Relaxed structures: MgZn3O4

In MgZn3O4, a fraction x of the Zn atoms was replaced by Cd. Every composition used one cell of 8 atoms with 3 of these sites, and the atoms and the lattice relaxed.

MgZn3O4 (Pm), relaxed in WC (SIESTA):
{"group": "Pm", "cell": {"a": 5.18, "b": 3.271, "c": 5.636, "beta": 90.03}, "sites": [["Mg", "1a", 0.9974, 0, 0.8313], ["O", "1a", 0.3822, 0, 0.8329], ["O", "1a", 0.8825, 0, 0.1662], ["O", "1b", 0.3804, 0.5, 0.3329], ["O", "1b", 0.8833, 0.5, 0.6679], ["Zn", "1a", 0.4992, 0, 0.168], ["Zn", "1b", 0.501, 0.5, 0.6664], ["Zn", "1b", 0.9953, 0.5, 0.3343]]}

MgZn2CdO4 (Pm), relaxed in r2SCAN (VASP):
{"group": "Pm", "cell": {"a": 5.364, "b": 3.314, "c": 5.808, "beta": 90.72}, "sites": [["Cd", "1b", 0.5044, 0.5, 0.3421], ["Mg", "1a", 0.0018, 0, 0.1587], ["O", "1a", 0.3628, 0, 0.1403], ["O", "1a", 0.8726, 0, 0.8317], ["O", "1b", 0.3667, 0.5, 0.6921], ["O", "1b", 0.9166, 0.5, 0.3315], ["Zn", "1a", 0.5002, 0, 0.8336], ["Zn", "1b", 0.9962, 0.5, 0.6701]]}

MgZn2CdO4 (Pm), relaxed in WC (SIESTA):
{"group": "Pm", "cell": {"a": 5.335, "b": 3.331, "c": 5.835, "beta": 90.53}, "sites": [["Cd", "1b", 0.5012, 0.5, 0.3424], ["Mg", "1a", 0.9996, 0, 0.1591], ["O", "1a", 0.3673, 0, 0.1409], ["O", "1a", 0.8743, 0, 0.8297], ["O", "1b", 0.3683, 0.5, 0.6919], ["O", "1b", 0.9149, 0.5, 0.3339], ["Zn", "1a", 0.5007, 0, 0.8323], ["Zn", "1b", 0.9949, 0.5, 0.6698]]}

MgZnCd2O4 (Pm), relaxed in PBEsol (VASP):
{"group": "Pm", "cell": {"a": 5.477, "b": 3.395, "c": 5.986, "beta": 90.15}, "sites": [["Cd", "1b", 0.5011, 0.5, 0.3278], ["Cd", "1b", 0.9972, 0.5, 0.6714], ["Mg", "1a", 0.9988, 0, 0.1633], ["O", "1a", 0.3569, 0, 0.1391], ["O", "1a", 0.8579, 0, 0.8615], ["O", "1b", 0.4041, 0.5, 0.6843], ["O", "1b", 0.9058, 0.5, 0.3142], ["Zn", "1a", 0.4995, 0, 0.8385]]}

MgZnCd2O4 (Pm), relaxed in WC (SIESTA):
{"group": "Pm", "cell": {"a": 5.466, "b": 3.415, "c": 6.008, "beta": 90.19}, "sites": [["Cd", "1b", 0.4994, 0.5, 0.3282], ["Cd", "1b", 0.9959, 0.5, 0.6717], ["Mg", "1a", 0.9983, 0, 0.1633], ["O", "1a", 0.3598, 0, 0.14], ["O", "1a", 0.8593, 0, 0.8595], ["O", "1b", 0.404, 0.5, 0.684], ["O", "1b", 0.9058, 0.5, 0.3155], ["Zn", "1a", 0.4988, 0, 0.8378]]}

MgCd3O4 (Pm), relaxed in r2SCAN (VASP):
{"group": "Pm", "cell": {"a": 5.625, "b": 3.502, "c": 6.173, "beta": 90.3}, "sites": [["Cd", "1a", 0.4988, 0, 0.1562], ["Cd", "1b", 0.5039, 0.5, 0.6748], ["Cd", "1b", 0.9925, 0.5, 0.3388], ["Mg", "1a", 0.9996, 0, 0.8324], ["O", "1a", 0.3473, 0, 0.8303], ["O", "1a", 0.8926, 0, 0.1378], ["O", "1b", 0.3867, 0.5, 0.3384], ["O", "1b", 0.8999, 0.5, 0.6912]]}

MgCd3O4 (Pm), relaxed in WC (SIESTA):
{"group": "Pm", "cell": {"a": 5.588, "b": 3.527, "c": 6.174, "beta": 90.21}, "sites": [["Cd", "1a", 0.4969, 0, 0.1584], ["Cd", "1b", 0.5021, 0.5, 0.6735], ["Cd", "1b", 0.9906, 0.5, 0.338], ["Mg", "1a", 0.9987, 0, 0.8318], ["O", "1a", 0.3534, 0, 0.8304], ["O", "1a", 0.8927, 0, 0.1418], ["O", "1b", 0.387, 0.5, 0.3372], ["O", "1b", 0.8998, 0.5, 0.6889]]}
